Relaxed structures: NbMoCoAl9

One point defect at a time was put into NbMoCoAl9: Nb-on-Al antisite (site 1 of 4); Al vacancy (site 3 of 4). The perfect cell has 36 atoms. Its lattice was held, and the atoms relaxed.

NbMoCoAl9 (P312), relaxed in PBEsol:
{"group": "P312", "cell": {"a": 4.889, "c": 8.682}, "sites": [["Al", "1a", 0, 0, 0], ["Al", "1d", "1/3", "2/3", 0.5], ["Al", "1e", "2/3", "1/3", 0], ["Al", "6l", 0.3285, 0.0046, 0.2589], ["Co", "1b", 0, 0, 0.5], ["Mo", "1f", "2/3", "1/3", 0.5], ["Nb", "1c", "1/3", "2/3", 0]]}

A neutral Nb-on-Al antisite (site 1 of 4) in NbMoCoAl9 (P312), 36-atom cell, spin-polarized, relaxed in PBEsol:
36
Lattice="-7.3337 4.2341 0 -7.3337 -4.2341 0 4.8891 0 8.6822" pbc="T T T"
Nb -2.474 -1.384 0.023
Al -9.788 0.003 0.005
Al -4.93 -0.011 0.028
Al -12.218 1.413 0
Al -7.355 1.406 0.005
Nb -4.88 2.805 0.025
Al -7.296 4.202 0.009
Al -5.643 -1.419 2.249
Al -13.093 -0.006 2.245
Al -8.156 -0.045 2.203
Al -10.575 1.389 2.242
Al -8.178 -2.881 2.256
Al -10.602 -1.354 2.265
Al -3.322 0.09 2.276
Al -5.748 1.334 2.259
Al -8.145 2.829 2.254
Co -9.668 0.076 4.209
Al -7.279 -1.472 4.344
Al -2.476 -1.337 4.346
Co -0.074 0.011 4.308
Mo -7.402 1.364 4.327
Al -4.986 2.722 4.327
Mo -4.895 -2.919 4.351
Co -4.888 -0.088 4.401
Mo -2.487 1.561 4.389
Nb 3.451 0.037 6.338
Al -4.14 -1.375 6.44
Al 0.803 -1.351 6.407
Al -6.47 0.035 6.434
Al -1.592 0.064 6.435
Al -1.557 -2.805 6.454
Al 0.84 1.325 6.487
Al -4.085 1.422 6.454
Al -1.549 2.87 6.452
Nb -2.472 -1.462 8.651
Al 2.43 1.416 8.678

A neutral Nb-on-Al antisite (site 1 of 4) in NbMoCoAl9 (P312), 36-atom cell, spin-polarized, relaxed in r2SCAN (doubtful):
36
Lattice="-7.332 4.2331 0 -7.332 -4.2331 0 4.888 0 8.7" pbc="T T T"
Al -4.881 -2.809 0.003
Nb -2.468 -1.385 0.018
Al -9.787 0.008 0.006
Al -4.928 -0.01 0.026
Al -7.355 1.403 0.005
Nb -4.891 2.809 0.016
Al -7.287 4.208 0.025
Al -10.607 -1.386 2.206
Al -5.662 -1.414 2.237
Al -13.082 0.012 2.242
Al -8.164 -0.049 2.201
Al -10.577 1.383 2.239
Al -8.185 -2.886 2.253
Al -3.316 0.056 2.272
Al -5.739 1.339 2.261
Al -8.137 2.819 2.256
Mo -4.883 -2.865 4.349
Al -7.278 -1.462 4.348
Co -9.651 -0.068 4.274
Co -0.063 0.011 4.312
Mo -7.407 1.355 4.333
Al -4.97 2.764 4.335
Al -2.461 -1.377 4.365
Co -4.869 -0.041 4.393
Mo -2.483 1.563 4.378
Al 0.798 -1.352 6.422
Al -6.471 0.04 6.449
Nb 3.421 0.086 6.404
Al -1.539 -2.808 6.496
Al -4.136 -1.356 6.462
Al -1.585 0.068 6.455
Al 0.836 1.341 6.495
Al -4.085 1.42 6.462
Al -1.561 2.858 6.488
Nb -2.48 -1.461 8.67
Al 2.408 1.419 8.695

A neutral Al vacancy (site 3 of 4) in NbMoCoAl9 (P312), 36-atom cell, spin-polarized, relaxed in PBEsol:
{"group": "R32", "cell": {"a": 8.468, "c": 26.047}, "sites": [["Al", "6c", 0, 0, 0.3345], ["Al", "9d", 0, 0.6495, 0], ["Al", "9e", 0, 0.3652, 0.5], ["Al", "18f", 0.0767, 0.8655, 0.9144], ["Al", "18f", 0.0892, 0.216, 0.5792], ["Al", "18f", 0.1068, 0.2149, 0.2466], ["Co", "3b", 0, 0, 0.5], ["Co", "6c", 0, 0, 0.1653], ["Mo", "9e", 0, 0.6918, 0.5], ["Nb", "9d", 0, 0.3108, 0]]}

A neutral Al vacancy (site 3 of 4) in NbMoCoAl9 (P312), 36-atom cell, spin-polarized, relaxed in r2SCAN (doubtful):
{"group": "R32", "cell": {"a": 8.466, "c": 26.1}, "sites": [["Al", "6c", 0, 0, 0.3345], ["Al", "9d", 0, 0.6509, 0], ["Al", "9e", 0, 0.3525, 0.5], ["Al", "18f", 0.0846, 0.8708, 0.9145], ["Al", "18f", 0.0983, 0.2166, 0.5795], ["Al", "18f", 0.106, 0.2164, 0.2472], ["Co", "3b", 0, 0, 0.5], ["Co", "6c", 0, 0, 0.1652], ["Mo", "9e", 0, 0.6796, 0.5], ["Nb", "9d", 0, 0.312, 0]]}
